Ba3Fe2GeO9 (P-3m1)

Ba3Fe2GeO9 was modelled from Sr3Fe2SnO9 (P-3m1) by replacing Sr by Ba, then replacing Sn by Ge.

Method
r2SCAN: meta-GGA DFT (our DFT code), gave the structure
HSE06: hybrid DFT (our DFT code), at the r2SCAN geometry
PBEsol: plane-wave DFT (our DFT code), relaxed for itself

Computing times, on virtual CPUs of a shared AMD EPYC server
Method | k-points | One run
r2SCAN (our DFT code) | 6×6×5 | 2 min on 1 CPU
r2SCAN (VASP) | 6×6×5 | not given
PBEsol (our DFT code) | 6×6×5 | 72 s on 1 CPU
HLE17 (VASP) | 6×6×5 | not given
r2SCAN (our DFT code, second run) | 6×6×5 | 54 s on 1 CPU
HSE06 (our DFT code) | 6×6×5 | 62 s on 12 CPUs
M06-SX (VASP) | 4×4×3 | not given
PBEsol+DMFT (w2dynamics) | 8×8×6 | not given
One run is the wall time to compute the 15-atom cell from scratch, at fixed geometry with those k-points, plus any analysis of its bands, orbitals and charges, which differs between methods. DMFT's k-points and times are for primitive cells, which can have fewer atoms, and one run covers its bands and all the iterations of its loop.

r2SCAN tends to overstate a metal's moments. HSE06 tends to make a metal's bands too wide and its moments too large, so a GGA is often nearer to measurement. Bulk Ba3Fe2GeO9 was computed with parallel spins. At its relaxed geometry under PBEsol, one antiparallel start ends about 170 meV per magnetic atom higher, and no other order was tried.

Structure
data_Ba3Fe2GeO9
_symmetry_space_group_name_H-M 'P-3m1'
_symmetry_Int_Tables_number 164
_cell_length_a 5.569
_cell_length_b 5.569
_cell_length_c 6.81
_cell_angle_alpha 90
_cell_angle_beta 90
_cell_angle_gamma 120
loop_
_atom_site_label
_atom_site_fract_x
_atom_site_fract_y
_atom_site_fract_z
O1 0 0.5 0
O2 0.3294 0.1647 0.3355
Fe1 0.6667 0.3333 0.1683
Ba1 0 0 0
Ba2 0.3333 0.6667 0.3335
Ge1 0 0 0.5

Properties
Formation energy (eV/atom): r2SCAN gives −2.229, PBEsol gives −2.077
Spin moment per atom (μB): r2SCAN gives 0.54, HSE06 gives 0.53, PBEsol gives 0.53
Volume per atom (Å³): r2SCAN gives 12.19, PBEsol gives 11.94
Bulk modulus (GPa): PBEsol gives 163

It has no band gap in r2SCAN, and the states at the Fermi level are mainly O p. It has none in HSE06 either. The machine-learned potential SevenNet-l3i5 disagrees on the volume per atom, giving 13.21 Å³. Dynamical mean-field theory (PBEsol+DMFT in w2dynamics; U = 7.2 eV and J = 0.82 eV on Fe d; a static U of 8 eV on O p) describes the paramagnet at 600 K. Such results depend on U and J, and some true Mott insulators stay metals. The paramagnet is a bad metal, in which d electrons of Fe scatter too strongly to form quasiparticles, so it has no mass enhancement. It has unscreened d moments of up to 3.9 μB.

Stability
At 0 K, PBEsol finds it unstable, with imaginary vibration at the zone centre (down to 188i cm⁻¹).